Relaxed structures: WTiSiGe

In WTiSiGe, every Ti atom was replaced by Zr or Nb. Each began in the structure of WTiSiGe, and the atoms and the lattice relaxed within its symmetry.

WZrSiGe (Pmm2), relaxed in PBEsol:
{"group": "Pmm2", "cell": {"a": 3.364, "b": 7.855, "c": 5.042}, "sites": [["Ge", "1a", 0, 0, 0.4307], ["Ge", "1d", 0.5, 0.5, 0.9181], ["Si", "1b", 0, 0.5, 0.3631], ["Si", "1c", 0.5, 0, 0.7975], ["W", "2h", 0.5, 0.2847, 0.5215], ["Zr", "2g", 0, 0.2245, 0.0208]]}

WNbSiGe (Pmm2), relaxed in r2SCAN:
{"group": "Pmm2", "cell": {"a": 3.063, "b": 7.491, "c": 5.541}, "sites": [["Ge", "1a", 0, 0, 0.3891], ["Ge", "1d", 0.5, 0.5, 0.8774], ["Nb", "2g", 0, 0.2337, 0.0389], ["Si", "1b", 0, 0.5, 0.3522], ["Si", "1c", 0.5, 0, 0.8258], ["W", "2h", 0.5, 0.2682, 0.5359]]}

WNbSiGe (Pmm2), relaxed in PBEsol:
{"group": "Pmm2", "cell": {"a": 3.022, "b": 7.628, "c": 5.402}, "sites": [["Ge", "1a", 0, 0, 0.3889], ["Ge", "1d", 0.5, 0.5, 0.8806], ["Nb", "2g", 0, 0.2338, 0.0375], ["Si", "1b", 0, 0.5, 0.3517], ["Si", "1c", 0.5, 0, 0.8274], ["W", "2h", 0.5, 0.2664, 0.5351]]}

WZrSiGe (Pmm2), held on the lattice of WTiSiGe, relaxed in r2SCAN:
{"group": "Pmm2", "cell": {"a": 3.094, "b": 8.073, "c": 4.837}, "sites": [["Ge", "1a", 0, 0, 0.4056], ["Ge", "1d", 0.5, 0.5, 0.8672], ["Si", "1b", 0, 0.5, 0.3953], ["Si", "1c", 0.5, 0, 0.831], ["W", "2h", 0.5, 0.2551, 0.5211], ["Zr", "2g", 0, 0.2438, 0.0263]]}

WZrSiGe (Pmm2), held on the lattice of WTiSiGe, relaxed in PBEsol:
{"group": "Pmm2", "cell": {"a": 3.056, "b": 8.061, "c": 4.831}, "sites": [["Ge", "1a", 0, 0, 0.3995], ["Ge", "1d", 0.5, 0.5, 0.8667], ["Si", "1b", 0, 0.5, 0.392], ["Si", "1c", 0.5, 0, 0.8364], ["W", "2h", 0.5, 0.2543, 0.5226], ["Zr", "2g", 0, 0.2448, 0.0271]]}
